Crystal record: GaNbC2 (R3m)

GaNbC2 was derived from GaVC2 (R3m; itself made from SiC by substitution) by replacing V by Nb.

Method
The geometry is from PBE (GPAW, 500 eV cutoff) under symmetry constraints. Values from the machine-learned potential MACE-MPA-0 and r2SCAN+rVV10 (VASP) follow a separate relaxation.

Computing times, on virtual CPUs of a shared server
Method | k-points | One run
PBE (GPAW) | 10×10×10 | 76 s on 2 CPUs
r2SCAN+rVV10 (VASP) | 10×10×10 | not given
MACE-MPA-0 | n/a | under 1 s on 1 CPU
One run is the wall time to compute the 4-atom cell from scratch, at fixed geometry with those k-points, plus any analysis of its bands, orbitals and charges, which differs between methods.

The formation energy's elemental references include diamond-cubic C. In PBE, the conduction edge lies off the points of symmetry and was only roughly located, which at times puts the electron mass 10% or more off. In PBE, the valence edge lies off the points of symmetry and was only roughly located, which at times puts the hole mass 10% or more off.

Structure
The crystal is trigonal (R3m). Its primitive cell in POSCAR format:
GaNbC2
1.0
-3.4342 0 0
1.7171 -2.9741 0
1.7171 0.9914 5.4073
C Nb Ga
2 1 1
Direct
0.0068 0.0034 0.0102
0.9971 0.4985 0.4956
0.7544 0.3772 0.1317
0.7417 0.8708 0.6125

Nb has 4 C at 1.97 to 2.09 Å; Ga has 4 C at 2.08 to 2.15 Å.

Properties
Property | Method and value
Band gap (eV) | PBE gives 0.45, r2SCAN+rVV10 gives 0.49
Formation energy (eV/atom) | PBE gives 0.304, MACE-MPA-0 gives 0.369
Volume per atom (Å³) | PBE gives 13.81, MACE-MPA-0 gives 13.53, r2SCAN+rVV10 gives 13.40
Bulk modulus (GPa) | MACE-MPA-0 gives 102
Harmonic-mean electron mass (m_e) | PBE gives 0.338
Harmonic-mean hole mass (m_e) | PBE gives 0.71
Highest TO phonon at Γ (cm⁻¹) | PBE gives 745, MACE-MPA-0 gives 494

In PBE the gap is indirect; the conduction edge is mainly Nb d.

Stability
At 0 K, PBE finds no imaginary vibration at the zone centre. In PBE it is unstable against its elements.